Crystal record: Pb3Ge12Si (R3m)

This crystal was modelled from Sn3Ge12Si (R3m; itself made from Ge by substitution) by replacing Sn by Pb.

Method
Our DFT code relaxed the cell in r2SCAN, with our DFT code's soft PAW datasets, plane waves to 500 eV, Gaussian smearing of 0.1 eV. A copy was also relaxed with the machine-learned potential PET-MAD-S 1.6.

Computing times, on virtual CPUs of a shared AMD EPYC server
Method | k-points | One run
r2SCAN (our DFT code) | 8×8×8 | 4.1 min on 2 CPUs
r2SCAN (VASP) | 8×8×8 | not given
SCAN (VASP) | 8×8×8 | not given
HSEsol (our DFT code) | 5×5×5 | 55 s on 12 CPUs
PET-MAD-S 1.6 | n/a | under 1 s on 1 CPU
One run is the wall time to compute the 16-atom cell from scratch, at fixed geometry with those k-points, plus any analysis of its bands, orbitals and charges, which differs between methods.

The density of states is a broadened average over interpolated bands, and can be 20% or more from the value at the Fermi level itself.

Properties
Method | Formation energy (eV/atom) | Volume per atom (Å³) | Bulk modulus (GPa) | Density of states within 0.4 eV of E_F (states/eV per atom)
r2SCAN | 0.160 | 25.90 | n/a | 0.10
PET-MAD-S 1.6 | 0.158 | 26.27 | 54 | n/a

It has no band gap in r2SCAN, and the states at the Fermi level are mainly Ge p and Ge s.

Stability
At 0 K, PET-MAD-S 1.6 finds no imaginary vibration in a supercell of 64 atoms. In r2SCAN it is unstable against its elements.

Structure
Trigonal, R3m (No. 160, hexagonal axes), with a = 4.171 Å, c = 82.520 Å
Si 3a (0, 0, 0.0004)
Ge 3a (0, 0, 0.6217), 3a (0, 0, 0.2791), 3a (0, 0, 0.2492), 3a (0, 0, 0.9066), 3a (0, 0, 0.8767), 3a (0, 0, 0.5341), 3a (0, 0, 0.5041), 3a (0, 0, 0.1616), 3a (0, 0, 0.7815), 3a (0, 0, 0.4018), 3a (0, 0, 0.3721), 3a (0, 0, 0.0294)
Pb 3a (0, 0, 0.6548), 3a (0, 0, 0.1283), 3a (0, 0, 0.7487)